Relaxed structures: InB2N3

A uniaxial stress strained a sheet of InB2N3 in its plane, at right angles to a shortest lattice vector. Positive strain is tensile. The atoms and the rest of the lattice relaxed, so that the only stress is the imposed one.

A sheet of InB2N3, +0.75% uniaxial strain in its plane, at right angles to a shortest lattice vector, relaxed in LDA (ABINIT):
6
Lattice="0 4.8292 0 -4.2266 -2.4146 0 0 0 13.037" pbc="T T F"
N -3.156 -1.42 6.519
B -2.816 0.001 6.519
B -0.002 0.001 6.519
N -1.409 0.416 6.519
N -3.888 0.995 6.519
In -1.409 2.422 6.519

A sheet of InB2N3, +1.5% uniaxial strain in its plane, at right angles to a shortest lattice vector, relaxed in LDA (ABINIT):
6
Lattice="0 4.8144 0 -4.258 -2.4072 0 0 0 13.037" pbc="T T F"
N -3.18 -1.419 6.519
B -2.836 0.001 6.519
B -0.003 0.001 6.519
N -1.419 0.413 6.519
N -3.917 0.989 6.519
In -1.419 2.422 6.519

A sheet of InB2N3, +3% uniaxial strain in its plane, at right angles to a shortest lattice vector, relaxed in LDA (ABINIT):
6
Lattice="0 4.7853 0 -4.3209 -2.3926 0 0 0 13.037" pbc="T T F"
N -3.226 -1.416 6.519
B -2.876 0.002 6.519
B -0.005 0.002 6.519
N -1.44 0.405 6.519
N -3.975 0.977 6.519
In -1.44 2.423 6.519

A sheet of InB2N3, +3% uniaxial strain in its plane, at right angles to a shortest lattice vector, other dimensions held, relaxed in LDA (ABINIT):
6
Lattice="0 4.8441 0 -4.3209 -2.422 0 0 0 13.037" pbc="T T F"
N -3.226 -1.43 6.519
B -2.877 0.001 6.519
B -0.003 0.001 6.519
N -1.44 0.415 6.519
N -3.976 0.992 6.519
In -1.44 2.443 6.519
